Relaxed structures: LaB6

One point defect at a time was put into LaB6: B vacancy; La vacancy; C interstitial. The perfect cell has 28 atoms. Its lattice was held, and the atoms relaxed.

A neutral B vacancy in LaB6 (Pm-3m), 28-atom cell, relaxed in PBEsol (VASP):
{"group": "I4mm", "cell": {"a": 8.262, "c": 8.262}, "sites": [["B", "2a", 0, 0, 0.1545], ["B", "2a", 0, 0, 0.646], ["B", "2a", 0, 0, 0.8512], ["B", "4b", 0, 0.5, 0.1499], ["B", "4b", 0, 0.5, 0.3506], ["B", "8d", 0, 0.1494, 0.4977], ["B", "8d", 0, 0.1499, 0.0028], ["B", "8d", 0, 0.3484, 0.5006], ["B", "8d", 0, 0.3504, 0.0002], ["La", "8c", 0.249, 0.249, 0.748]]}

A neutral La vacancy in LaB6 (Pm-3m), 28-atom cell, relaxed in PBEsol (VASP):
{"group": "Im-3m", "cell": {"a": 8.262}, "sites": [["B", "48k", 0.1005, 0.2491, 0.2491], ["La", "6b", 0, 0, 0.5]]}

A neutral C interstitial in LaB6 (Pm-3m), 28-atom cell, relaxed in PBEsol (VASP):
29
Lattice="4.1309 4.1309 4.1309 -4.1309 4.1309 -4.1309 -4.1309 -4.1309 4.1309" pbc="T T T"
B -2.092 2.014 -0.857
B -6.124 2.054 -0.782
B -2.025 6.165 -0.84
La -4.196 3.937 -0.172
La -0.051 4.151 0.042
B -6.13 2.026 0.842
B -2.05 2.028 0.801
B -6.224 -0.88 2.036
B -1.998 0.819 2.048
B 0.863 2.029 2.044
B -0.785 2.058 2.04
B 2.021 4.903 2.038
B -0.891 6.136 2.028
B 0.773 6.125 2.016
B -1.992 -0.805 2.075
B -6.181 0.778 2.05
B -4.916 2.018 2.082
B -3.267 2.021 2.052
B -2.022 3.266 2.058
B -2.16 4.908 2.084
B -3.425 -1.656 2.491
B -2.044 2.04 3.281
La -4.101 4.139 4.077
La 0.027 4.058 4.158
B -2.107 2.014 4.926
B 1.966 2.057 4.933
C 0.597 1.382 5.544
B -0.812 1.978 6.133
B -2.045 -0.872 6.196
